Relaxed structures: Rb2O

In Rb2O, every O atom was replaced by S, Se or Te. Each began in the structure of Rb2O, and the atoms and the lattice relaxed within its symmetry.

Rb2O (Fm-3m), relaxed in r2SCAN+D3(BJ) (GPAW):
{"group": "Fm-3m", "cell": {"a": 6.709}, "sites": [["O", "4a", 0, 0, 0], ["Rb", "8c", 0.25, 0.25, 0.25]]}

Rb2O (Fm-3m), relaxed in rev-vdW-DF2 (CP2K):
{"group": "Fm-3m", "cell": {"a": 6.79}, "sites": [["O", "4a", 0, 0, 0], ["Rb", "8c", 0.25, 0.25, 0.25]]}

Rb2S (Fm-3m), relaxed in r2SCAN+D3(BJ) (GPAW):
{"group": "Fm-3m", "cell": {"a": 7.711}, "sites": [["Rb", "8c", 0.25, 0.25, 0.25], ["S", "4a", 0, 0, 0]]}

Rb2Se (Fm-3m), relaxed in r2SCAN+D3(BJ) (GPAW):
{"group": "Fm-3m", "cell": {"a": 7.985}, "sites": [["Rb", "8c", 0.25, 0.25, 0.25], ["Se", "4a", 0, 0, 0]]}

Rb2Te (Fm-3m), relaxed in r2SCAN+D3(BJ) (GPAW):
{"group": "Fm-3m", "cell": {"a": 8.482}, "sites": [["Rb", "8c", 0.25, 0.25, 0.25], ["Te", "4a", 0, 0, 0]]}

Rb2Te (Fm-3m), relaxed in rev-vdW-DF2 (CP2K):
{"group": "Fm-3m", "cell": {"a": 8.523}, "sites": [["Rb", "8c", 0.25, 0.25, 0.25], ["Te", "4a", 0, 0, 0]]}
